Relaxed structures: Ti3MoRuCo

In Ti3MoRuCo, one Mo atom in 4 was replaced by V, Fe or Nb. All runs used one cell of 24 atoms, in which the atoms and the lattice relaxed.

Ti3MoRuCo (P4mm), relaxed in r2SCAN:
{"group": "P4mm", "cell": {"a": 3.062, "c": 9.19}, "sites": [["Co", "1b", 0.5, 0.5, 0.1724], ["Mo", "1b", 0.5, 0.5, 0.838], ["Ru", "1b", 0.5, 0.5, 0.4897], ["Ti", "1a", 0, 0, 0.0085], ["Ti", "1a", 0, 0, 0.3284], ["Ti", "1a", 0, 0, 0.663]]}

Ti3MoRuCo (P4mm), relaxed in PBEsol:
{"group": "P4mm", "cell": {"a": 3.043, "c": 9.108}, "sites": [["Co", "1a", 0, 0, 0.172], ["Mo", "1a", 0, 0, 0.8382], ["Ru", "1a", 0, 0, 0.4903], ["Ti", "1b", 0.5, 0.5, 0.0089], ["Ti", "1b", 0.5, 0.5, 0.3276], ["Ti", "1b", 0.5, 0.5, 0.663]]}

Ti3MoRuCo (P4mm), relaxed in HSE06:
{"group": "P4mm", "cell": {"a": 3.049, "c": 9.206}, "sites": [["Co", "1a", 0, 0, 0.1729], ["Mo", "1a", 0, 0, 0.8375], ["Ru", "1a", 0, 0, 0.4886], ["Ti", "1b", 0.5, 0.5, 0.0046], ["Ti", "1b", 0.5, 0.5, 0.3315], ["Ti", "1b", 0.5, 0.5, 0.6649]]}

V substituting for Mo in Ti3MoRuCo (P4mm), 1 in 4, relaxed in r2SCAN:
{"group": "I4mm", "cell": {"a": 6.106, "c": 18.405}, "sites": [["Co", "2a", 0, 0, 0.1649], ["Co", "2a", 0, 0, 0.6633], ["Co", "4b", 0, 0.5, 0.1635], ["Mo", "2a", 0, 0, 0.8309], ["Mo", "4b", 0, 0.5, 0.3311], ["Ru", "2a", 0, 0, 0.0054], ["Ru", "2a", 0, 0, 0.5044], ["Ru", "4b", 0, 0.5, 0.0052], ["Ti", "8c", 0.2498, 0.2498, 0.5859], ["Ti", "8c", 0.2499, 0.2499, 0.2454], ["Ti", "8c", 0.2499, 0.2499, 0.9188], ["V", "2a", 0, 0, 0.3312]]}

V substituting for Mo in Ti3MoRuCo (P4mm), 1 in 4, relaxed in PBEsol:
{"group": "I4mm", "cell": {"a": 6.068, "c": 18.225}, "sites": [["Co", "2a", 0, 0, 0.1651], ["Co", "2a", 0, 0, 0.6636], ["Co", "4b", 0, 0.5, 0.1637], ["Mo", "2a", 0, 0, 0.8308], ["Mo", "4b", 0, 0.5, 0.331], ["Ru", "2a", 0, 0, 0.005], ["Ru", "2a", 0, 0, 0.5042], ["Ru", "4b", 0, 0.5, 0.0048], ["Ti", "8c", 0.2496, 0.2496, 0.2455], ["Ti", "8c", 0.2498, 0.2498, 0.5863], ["Ti", "8c", 0.25, 0.25, 0.4186], ["V", "2a", 0, 0, 0.3311]]}

V substituting for Mo in Ti3MoRuCo (P4mm), 1 in 4, relaxed in HSE06:
{"group": "I4mm", "cell": {"a": 6.076, "c": 18.457}, "sites": [["Co", "2a", 0, 0, 0.1643], ["Co", "2a", 0, 0, 0.663], ["Co", "4b", 0, 0.5, 0.1633], ["Mo", "2a", 0, 0, 0.8309], ["Mo", "4b", 0, 0.5, 0.3313], ["Ru", "2a", 0, 0, 0.006], ["Ru", "2a", 0, 0, 0.5051], ["Ru", "4b", 0, 0.5, 0.0057], ["Ti", "8c", 0.2491, 0.2491, 0.7473], ["Ti", "8c", 0.2493, 0.2493, 0.918], ["Ti", "8c", 0.2499, 0.2499, 0.5843], ["V", "2a", 0, 0, 0.3316]]}

Fe substituting for Mo in Ti3MoRuCo (P4mm), 1 in 4, relaxed in r2SCAN:
{"group": "I4mm", "cell": {"a": 6.1, "c": 18.203}, "sites": [["Co", "2a", 0, 0, 0.1658], ["Co", "2a", 0, 0, 0.6641], ["Co", "4b", 0, 0.5, 0.1644], ["Fe", "2a", 0, 0, 0.3308], ["Mo", "2a", 0, 0, 0.8308], ["Mo", "4b", 0, 0.5, 0.331], ["Ru", "2a", 0, 0, 0.0045], ["Ru", "2a", 0, 0, 0.5036], ["Ru", "4b", 0, 0.5, 0.0044], ["Ti", "8c", 0.2453, 0.2453, 0.2477], ["Ti", "8c", 0.2467, 0.2467, 0.4166], ["Ti", "8c", 0.25, 0.25, 0.5859]]}

Fe substituting for Mo in Ti3MoRuCo (P4mm), 1 in 4, relaxed in PBEsol:
{"group": "I4mm", "cell": {"a": 6.059, "c": 18.054}, "sites": [["Co", "2a", 0, 0, 0.1659], ["Co", "2a", 0, 0, 0.6641], ["Co", "4b", 0, 0.5, 0.1645], ["Fe", "2a", 0, 0, 0.3308], ["Mo", "2a", 0, 0, 0.8306], ["Mo", "4b", 0, 0.5, 0.3309], ["Ru", "2a", 0, 0, 0.0043], ["Ru", "2a", 0, 0, 0.5033], ["Ru", "4b", 0, 0.5, 0.0042], ["Ti", "8c", 0.2453, 0.2453, 0.2475], ["Ti", "8c", 0.2468, 0.2468, 0.4166], ["Ti", "8c", 0.2499, 0.2499, 0.5863]]}

Fe substituting for Mo in Ti3MoRuCo (P4mm), 1 in 4, relaxed in HSE06:
{"group": "I4mm", "cell": {"a": 6.077, "c": 18.222}, "sites": [["Co", "2a", 0, 0, 0.1657], ["Co", "2a", 0, 0, 0.6643], ["Co", "4b", 0, 0.5, 0.1639], ["Fe", "2a", 0, 0, 0.3308], ["Mo", "2a", 0, 0, 0.8318], ["Mo", "4b", 0, 0.5, 0.3308], ["Ru", "2a", 0, 0, 0.0052], ["Ru", "2a", 0, 0, 0.5041], ["Ru", "4b", 0, 0.5, 0.0049], ["Ti", "8c", 0.2469, 0.2469, 0.2497], ["Ti", "8c", 0.2475, 0.2475, 0.4156], ["Ti", "8c", 0.2498, 0.2498, 0.0844]]}

Nb substituting for Mo in Ti3MoRuCo (P4mm), 1 in 4, relaxed in r2SCAN:
{"group": "I4mm", "cell": {"a": 6.128, "c": 18.507}, "sites": [["Co", "2a", 0, 0, 0.1634], ["Co", "2a", 0, 0, 0.6635], ["Co", "4b", 0, 0.5, 0.1633], ["Mo", "2a", 0, 0, 0.8312], ["Mo", "4b", 0, 0.5, 0.3311], ["Nb", "2a", 0, 0, 0.3309], ["Ru", "2a", 0, 0, 0.0056], ["Ru", "2a", 0, 0, 0.5054], ["Ru", "4b", 0, 0.5, 0.0056], ["Ti", "8c", 0.2462, 0.2462, 0.744], ["Ti", "8c", 0.2471, 0.2471, 0.9201], ["Ti", "8c", 0.25, 0.25, 0.5859]]}

Nb substituting for Mo in Ti3MoRuCo (P4mm), 1 in 4, relaxed in PBEsol:
{"group": "I4mm", "cell": {"a": 6.091, "c": 18.32}, "sites": [["Co", "2a", 0, 0, 0.1636], ["Co", "2a", 0, 0, 0.6638], ["Co", "4b", 0, 0.5, 0.1635], ["Mo", "2a", 0, 0, 0.8311], ["Mo", "4b", 0, 0.5, 0.331], ["Nb", "2a", 0, 0, 0.3308], ["Ru", "2a", 0, 0, 0.0052], ["Ru", "2a", 0, 0, 0.5052], ["Ru", "4b", 0, 0.5, 0.0052], ["Ti", "8c", 0.2465, 0.2465, 0.7441], ["Ti", "8c", 0.2474, 0.2474, 0.9199], ["Ti", "8c", 0.25, 0.25, 0.0862]]}

Nb substituting for Mo in Ti3MoRuCo (P4mm), 1 in 4, relaxed in HSE06:
{"group": "I4mm", "cell": {"a": 6.102, "c": 18.545}, "sites": [["Co", "2a", 0, 0, 0.1629], ["Co", "2a", 0, 0, 0.663], ["Co", "4b", 0, 0.5, 0.163], ["Mo", "2a", 0, 0, 0.8312], ["Mo", "4b", 0, 0.5, 0.3313], ["Nb", "2a", 0, 0, 0.3312], ["Ru", "2a", 0, 0, 0.0063], ["Ru", "2a", 0, 0, 0.506], ["Ru", "4b", 0, 0.5, 0.0061], ["Ti", "8c", 0.2445, 0.2445, 0.7456], ["Ti", "8c", 0.2461, 0.2461, 0.9195], ["Ti", "8c", 0.2496, 0.2496, 0.5846]]}
